Magnetic moments of Ag3NiB3O7 (P-1)

The starting structure is that of Li3CuB3O7 (P-1), with Cu replaced by Ni, and Li replaced by Ag.

Method
VASP relaxed the atoms and the lattice in PBE+U, with PBE PAW potentials (B, O, Ni_pv, Ag), a 520 eV cutoff, Gaussian smearing of 0.05 eV, U = 6.2 eV on Ni d and 7×3×2 k-points along the computed cell's own vectors. r2SCAN was run once at that geometry, with no U, from the same starting spins. The spins are collinear and spin–orbit coupling is left out, so no moment has an orbital part. An atom's moment is the part within a sphere round it, so the atoms' moments needn't add up to the cell's. In a test, such moments on V to Ni lay typically 0.2 to 0.4 μB from measured ordered moments. In a test, a search of spin orders like the one below ended with antiparallel spins for three in four known antiferromagnets, and with parallel ones for seven in eight ferromagnets.

Computing times, on virtual CPUs of a shared Intel Xeon server
Method | k-points | Work | Runs | Total CPU time
PBE+U (VASP) | 7×3×2 | 1 cell of 28 atoms, relaxed | 12 | 8.8 h
r2SCAN (VASP) | 7×3×2 | 1 cell of 28 atoms, fixed geometry | 1 | 2.3 h
A total includes any relaxation, mostly from another method's geometry, and further runs for band edges, spin states, other properties or references, whose cells and meshes can differ.

The atoms moved far, or the cell changed much in shape, as it relaxed. So its bonds may not be those of the starting structure. The PBE+U formation energy is against the pure elements, each relaxed by the same method but with no U on Ni. It includes the fitted corrections of Wang et al. (2021) that the Materials Project uses: −0.687 eV for each O and −2.541 eV for each Ni. In a test on known compounds, such values lay typically 0.05 eV per atom from measured enthalpies, and over 0.18 in one case of ten. It doesn't show whether the crystal is stable against other compounds.

Structure
The crystal is triclinic (P-1). Its 28-atom cell in extended XYZ format, in Å:
28
Lattice="3.2135 -0.0188 -0.3074 0.4227 9.6133 -0.2471 -0.8351 0.8914 11.1097" pbc="T T T"
B 1.252 7.361 3.425
B 1.549 3.125 7.13
B 2.082 9.691 2.689
B 0.719 0.795 7.866
B 2.414 2.228 1.975
B 0.387 8.257 8.581
O 0.999 7.698 4.732
O 1.802 2.787 5.823
O 1.854 0.466 4.224
O 0.947 10.02 6.331
O -0.13 2.712 3.367
O 2.931 7.774 7.189
O 1.259 6.104 2.929
O 1.542 4.381 7.626
O 1.574 8.39 2.441
O 1.227 2.096 8.115
O 1.935 0.879 1.859
O 0.866 9.607 8.696
O 2.177 3.045 0.881
O 0.624 7.441 9.675
Ni 2.567 8.794 5.523
Ni 0.234 1.692 5.032
Ag 0.857 6.017 6.304
Ag 1.945 4.469 4.251
Ag 1.61 7.376 0.474
Ag 1.191 3.11 10.082
Ag 0.156 4.92 1.409
Ag 2.645 5.566 9.146

Spin moments in μB, in the same order of atoms:
PBE+U: 0.01 0.01 0.01 0.01 0.00 0.00 0.04 0.04 0.08 0.08 0.03 0.03 0.00 0.00 0.00 0.00 0.00 0.00 0.00 0.00 1.80 1.80 0.00 0.00 0.00 0.00 0.00 0.00
r2SCAN: 0.01 0.01 0.00 0.00 0.00 0.00 0.06 0.06 0.12 0.12 0.04 0.04 0.01 0.01 0.00 0.00 0.00 0.00 0.00 0.00 1.70 1.70 0.00 0.00 0.00 0.00 0.00 0.00

Results
Net spin moment of the 28-atom cell: PBE+U gives 4.00 μB, r2SCAN gives 4.00 μB
Formation energy: PBE+U gives −1.779 eV/atom
Volume: PBE+U gives 12.19 Å³ per atom

In PBE+U the state given has parallel spins, and a gap at the computed k-points. Its spins started with sizes of 3 μB on Ni. The crystal was first relaxed from a start with parallel spins, and one other pattern of signs was then tried at that geometry. The first state is the one given. The other had antiparallel spins that cancel, and lay 1 meV per atom of Ni above it. So small a difference leaves the true order open. The relaxation kept the symmetry of the atoms and their starting spins. Any distortions of under 0.02 Å were then averaged out.